Relaxed structures from a DFT study of interstitial Ta in SiC (F-43m)

They can include metastable forms, forms that only their symmetry keeps from distorting, and reference structures, such as a clean host or a free molecule. Many lattices were held, and may come from another functional.

A supercell with the defect (32 C, 32 Si and 1 Ta atoms, charge +3), relaxed in r2SCAN:
65
Lattice="0 8.7081 0 -8.7081 0 0 0 0 8.7081" pbc="T T T"
Si -2.266 2.223 0.047
Si -0.013 4.363 0.009
Si -6.481 6.497 0.031
Si -2.203 6.491 0.001
Si -4.327 8.685 0.022
Si -6.363 2.23 0.053
Si -8.519 8.228 0.479
C -7.587 1.066 1.104
C -3.278 1.08 1.118
C -5.406 3.299 1.122
C -1.084 3.258 1.081
C -7.617 5.431 1.096
C -3.275 5.428 1.09
C -5.422 7.608 1.098
C -1.187 7.479 1.227
Si -4.344 2.172 2.199
Si -0.013 2.186 2.186
Si -2.191 4.348 2.171
Si -6.519 4.367 2.19
Si -4.341 6.52 2.186
Si -6.481 8.675 2.209
Si -2.203 8.706 2.216
Si -0.008 6.45 2.256
C -5.44 1.088 3.265
C -1.078 1.088 3.265
C -7.617 3.274 3.254
C -3.275 3.267 3.251
C -5.436 5.442 3.265
C -1.128 5.442 3.265
C -7.617 7.61 3.276
C -3.275 7.617 3.278
Si -4.344 0.004 4.33
Si -6.481 2.208 4.32
Si -2.203 2.178 4.314
Si -4.341 4.363 4.343
Si -0.008 4.434 4.273
Si -6.519 6.516 4.339
Si -0.013 8.697 4.343
Si -2.191 6.536 4.359
C -1.187 3.404 5.302
C -7.587 1.109 5.425
C -3.278 1.095 5.412
C -5.422 3.275 5.431
C -7.617 5.453 5.433
C -3.275 5.455 5.44
C -5.406 7.585 5.408
C -1.084 7.626 5.449
Si -8.518 2.656 6.05
Si -4.327 2.199 6.508
Si -6.481 4.386 6.498
Si -2.203 4.393 6.529
Si -4.344 6.507 6.535
Si -0.013 6.52 6.52
Si -6.363 8.654 6.477
Si -2.266 8.66 6.483
Ta -8.238 1.088 7.619
C -5.4 1.088 7.619
C -1.405 1.087 7.619
C -7.587 3.281 7.597
C -3.278 3.295 7.611
C -5.44 5.442 7.619
C -1.078 5.442 7.619
C -7.587 7.602 7.64
C -3.278 7.589 7.626
Si -4.344 4.376 8.703

A supercell with the defect (108 C, 108 Si and 1 Ta atoms, charge +3), relaxed in r2SCAN:
217
Lattice="0 13.0622 0 -13.0622 0 0 0 0 13.0622" pbc="T T T"
Si -6.521 2.18 0.003
Si -2.288 2.227 0.05
Si -4.374 4.377 0
Si -0.022 4.379 0.008
Si -10.883 6.537 0.001
Si -6.531 6.537 0.001
Si -2.184 6.536 0.003
Si -8.695 8.693 0.009
Si -4.368 8.693 0.005
Si -0.001 8.695 0.007
Si -10.827 10.834 0.04
Si -2.219 10.833 0.009
Si -6.526 10.872 0.008
Si -8.666 13.041 0.021
Si -4.37 13.052 0.01
Si -10.718 2.233 0.056
Si -12.872 12.571 0.492
C -11.941 1.062 1.11
C -7.612 1.089 1.096
C -3.292 1.074 1.12
C -9.756 3.304 1.127
C -5.441 3.267 1.09
C -1.09 3.256 1.079
C -11.974 5.438 1.084
C -7.613 5.448 1.092
C -3.267 5.443 1.087
C -9.795 7.613 1.091
C -5.448 7.611 1.092
C -1.091 7.616 1.093
C -11.972 9.779 1.109
C -7.616 9.787 1.093
C -3.288 9.77 1.102
C -9.769 11.961 1.101
C -5.449 11.966 1.097
C -1.186 11.811 1.251
Si -8.676 2.171 2.206
Si -4.374 2.178 2.2
Si -0.022 2.185 2.202
Si -10.891 4.375 2.198
Si -6.528 4.357 2.18
Si -2.187 4.363 2.186
Si -8.703 6.531 2.182
Si -4.361 6.528 2.181
Si -0.003 6.532 2.183
Si -10.871 8.688 2.195
Si -6.529 8.699 2.184
Si -2.193 8.685 2.19
Si -8.684 10.865 2.198
Si -4.367 10.873 2.189
Si -10.827 13.022 2.228
Si -6.526 13.054 2.191
Si -2.219 13.053 2.229
Si -0.009 10.767 2.295
C -9.785 1.087 3.279
C -5.451 1.085 3.278
C -1.088 1.077 3.267
C -11.974 3.261 3.261
C -7.613 3.269 3.271
C -3.267 3.264 3.266
C -9.795 5.445 3.268
C -5.446 5.441 3.264
C -1.09 5.442 3.265
C -11.973 7.613 3.272
C -7.62 7.616 3.268
C -3.277 7.61 3.271
C -1.112 9.737 3.326
C -9.791 9.789 3.273
C -5.449 9.789 3.273
C -11.972 11.953 3.283
C -7.616 11.969 3.276
C -3.288 11.96 3.292
Si -10.883 2.178 4.36
Si -6.531 2.178 4.36
Si -2.184 2.18 4.359
Si -8.703 4.36 4.354
Si -4.361 4.358 4.351
Si -0.003 4.36 4.354
Si -10.878 6.534 4.356
Si -6.531 6.531 4.354
Si -2.185 6.532 4.354
Si -8.7 8.702 4.36
Si -4.361 8.703 4.359
Si 0 8.681 4.381
Si -10.871 10.867 4.374
Si -6.529 10.878 4.363
Si -2.193 10.872 4.377
Si -8.695 13.054 4.369
Si -4.368 13.057 4.369
Si -0.001 13.055 4.368
C -11.973 1.088 5.443
C -7.618 1.088 5.443
C -3.267 1.088 5.443
C -9.795 3.268 5.436
C -5.448 3.269 5.435
C -1.091 3.269 5.439
C -11.973 5.449 5.436
C -7.62 5.445 5.439
C -3.277 5.448 5.433
C -9.794 7.62 5.443
C -5.449 7.62 5.443
C -1.097 7.62 5.443
C -11.973 9.79 5.45
C -7.62 9.794 5.446
C -9.795 11.971 5.449
C -1.091 11.97 5.446
C -3.277 9.792 5.452
C -5.448 11.97 5.451
Si -10.883 -0.001 6.525
Si -6.531 -0.001 6.525
Si -8.695 2.186 6.516
Si -4.368 2.182 6.516
Si -0.001 2.185 6.517
Si -10.871 4.373 6.511
Si -6.529 4.361 6.522
Si -2.193 4.367 6.508
Si -8.7 6.538 6.525
Si -4.361 6.536 6.526
Si 0 6.559 6.504
Si -10.878 8.706 6.529
Si -6.531 8.708 6.531
Si -2.185 8.708 6.531
Si -8.703 10.88 6.531
Si -4.361 10.881 6.534
Si -0.003 10.879 6.53
Si -2.184 13.059 6.526
C -9.785 1.09 7.606
C -5.451 1.091 7.607
C -1.088 1.1 7.618
C -11.972 3.286 7.603
C -7.616 3.27 7.61
C -3.288 3.279 7.594
C -9.791 5.45 7.612
C -5.449 5.45 7.612
C -1.112 5.503 7.56
C -11.973 7.626 7.614
C -7.62 7.623 7.618
C -3.277 7.629 7.615
C -9.795 9.794 7.617
C -5.446 9.798 7.621
C -1.09 9.797 7.62
C -11.974 11.978 7.624
C -7.613 11.97 7.614
C -3.267 11.975 7.619
Si -0.009 4.473 8.59
Si -8.676 0.006 8.679
Si -4.374 0 8.685
Si -10.827 2.218 8.657
Si -6.526 2.185 8.694
Si -2.219 2.186 8.656
Si -8.684 4.375 8.687
Si -4.367 4.367 8.696
Si -6.529 6.54 8.701
Si -10.871 6.551 8.69
Si -2.193 6.554 8.695
Si -8.703 8.708 8.703
Si -4.361 8.711 8.704
Si -0.003 8.708 8.702
Si -10.891 10.865 8.687
Si -6.528 10.882 8.705
Si -2.187 10.876 8.699
Si -0.022 13.055 8.683
C -1.186 3.428 9.635
C -11.941 1.115 9.775
C -7.612 1.087 9.79
C -3.292 1.102 9.766
C -9.769 3.278 9.784
C -5.449 3.274 9.789
C -11.972 5.46 9.776
C -7.616 5.452 9.792
C -3.288 5.469 9.783
C -9.795 7.626 9.794
C -5.448 7.628 9.793
C -1.091 7.623 9.793
C -11.974 9.801 9.801
C -7.613 9.791 9.794
C -3.267 9.796 9.798
C -9.756 11.935 9.758
C -5.441 11.972 9.795
C -1.09 11.983 9.806
Si -12.872 2.669 10.393
Si -10.827 4.405 10.845
Si -10.718 13.006 10.829
Si -2.288 13.013 10.835
Si -8.666 2.198 10.864
Si -4.37 2.187 10.875
Si -6.526 4.368 10.877
Si -2.219 4.407 10.876
Si -8.695 6.546 10.876
Si -4.368 6.546 10.88
Si -0.001 6.545 10.878
Si -10.883 8.703 10.884
Si -6.531 8.703 10.884
Si -2.184 8.704 10.882
Si -8.676 10.857 10.891
Si -4.374 10.863 10.885
Si -0.022 10.861 10.877
Si -6.521 13.06 10.882
C -11.941 3.287 11.947
Ta -12.605 1.089 11.974
C -9.758 1.088 11.974
C -5.44 1.088 11.974
C -1.419 1.088 11.974
C -7.612 3.272 11.975
C -3.292 3.297 11.96
C -1.088 5.444 11.962
C -9.785 5.456 11.972
C -5.451 5.455 11.971
C -11.973 7.62 11.974
C -7.618 7.62 11.974
C -3.267 7.62 11.974
C -9.785 9.783 11.975
C -5.451 9.784 11.977
C -1.088 9.795 11.986
C -3.292 11.942 11.988
C -11.941 11.952 12
C -7.612 11.967 11.973
Si -8.676 4.383 13.056

A supercell with the defect (32 C, 32 Si and 1 Ta atoms, charge +3), relaxed in HSE06 with r2SCAN's correction to the forces for the k-mesh:
65
Lattice="0 8.6873 0 -8.6873 0 0 0 0 8.6873" pbc="T T T"
Si -2.263 2.22 0.048
Si -0.015 4.353 0.009
Si -6.47 6.483 0.031
Si -2.202 6.476 0.001
Si -4.321 8.666 0.021
Si -6.351 2.229 0.056
Si -8.509 8.213 0.473
C -7.576 1.062 1.1
C -3.276 1.077 1.116
C -5.397 3.292 1.123
C -1.087 3.25 1.081
C -7.606 5.419 1.096
C -3.273 5.414 1.089
C -5.415 7.59 1.097
C -1.191 7.459 1.228
Si -4.337 2.167 2.195
Si -0.015 2.182 2.181
Si -2.19 4.338 2.165
Si -6.508 4.359 2.186
Si -4.334 6.506 2.181
Si -6.47 8.656 2.203
Si -2.202 8.686 2.211
Si -0.013 6.434 2.253
C -3.273 3.258 3.246
C -5.434 1.084 3.259
C -1.081 1.084 3.259
C -7.605 3.265 3.25
C -5.428 5.428 3.259
C -1.133 5.428 3.259
C -7.606 7.591 3.267
C -3.273 7.598 3.272
Si -4.337 0.004 4.32
Si -6.47 2.204 4.311
Si -2.202 2.173 4.303
Si -4.335 4.353 4.333
Si -0.013 4.426 4.261
Si -6.508 6.501 4.328
Si -2.19 6.521 4.349
Si -0.015 8.678 4.333
C -1.191 3.397 5.29
C -7.575 1.105 5.418
C -3.276 1.091 5.402
C -5.416 3.265 5.421
C -7.605 5.437 5.422
C -3.273 5.441 5.429
C -5.397 7.563 5.395
C -1.087 7.605 5.436
Si -8.508 2.647 6.039
Si -4.321 2.193 6.494
Si -6.47 4.376 6.483
Si -2.202 4.383 6.513
Si -4.337 6.492 6.519
Si -0.015 6.506 6.505
Si -6.351 8.631 6.458
Si -2.263 8.639 6.466
Ta -8.213 1.086 7.601
C -5.398 1.084 7.603
C -1.399 1.083 7.604
C -7.575 3.269 7.582
C -3.276 3.285 7.595
C -5.434 5.428 7.603
C -1.081 5.428 7.602
C -7.576 7.586 7.624
C -3.276 7.57 7.609
Si -4.337 4.367 8.682

A supercell with the defect (32 C, 32 Si and 1 Ta atoms, charge +3), relaxed in PBEsol with r2SCAN's correction to the forces for the k-mesh:
65
Lattice="0 8.7165 0 -8.7165 0 0 0 0 8.7165" pbc="T T T"
Si -2.27 2.228 0.048
Si -0.015 4.365 0.009
Si -6.494 6.507 0.032
Si -2.209 6.498 0
Si -4.333 8.695 0.021
Si -6.369 2.232 0.053
Si -8.515 8.223 0.493
C -7.598 1.069 1.094
C -3.287 1.081 1.122
C -5.417 3.305 1.128
C -1.091 3.261 1.085
C -7.632 5.435 1.098
C -3.285 5.433 1.092
C -5.433 7.616 1.1
C -1.201 7.483 1.233
Si -2.209 0 2.218
Si -4.354 2.174 2.202
Si -0.015 2.189 2.185
Si -6.532 4.374 2.194
Si -2.199 4.352 2.172
Si -4.349 6.528 2.188
Si -6.494 8.684 2.208
Si -0.015 6.455 2.261
C -5.456 1.088 3.27
C -1.082 1.088 3.27
C -7.633 3.275 3.26
C -3.285 3.268 3.256
C -5.447 5.446 3.27
C -1.143 5.446 3.27
C -7.632 7.617 3.28
C -3.285 7.624 3.283
Si -4.353 0.005 4.333
Si -6.495 2.212 4.328
Si -2.209 2.179 4.317
Si -4.349 4.368 4.348
Si -0.015 4.441 4.275
Si -6.532 6.522 4.342
Si -2.199 6.544 4.364
Si -0.015 8.707 4.351
C -1.201 3.409 5.307
C -7.601 1.108 5.446
C -3.287 1.094 5.418
C -5.433 3.276 5.439
C -7.633 5.456 5.441
C -3.285 5.46 5.448
C -5.417 7.588 5.411
C -1.091 7.631 5.455
Si -8.519 2.671 6.045
Si -4.333 2.201 6.514
Si -6.495 4.388 6.504
Si -2.209 4.399 6.537
Si -4.354 6.513 6.542
Si -0.015 6.531 6.527
Si -6.369 8.663 6.484
Si -2.27 8.668 6.488
Ta -8.241 1.088 7.628
C -5.407 1.088 7.628
C -1.407 1.087 7.628
C -7.601 3.27 7.608
C -3.287 3.298 7.622
C -5.456 5.446 7.628
C -1.082 5.446 7.628
C -7.599 7.622 7.647
C -3.287 7.594 7.635
Si -4.353 4.383 8.71
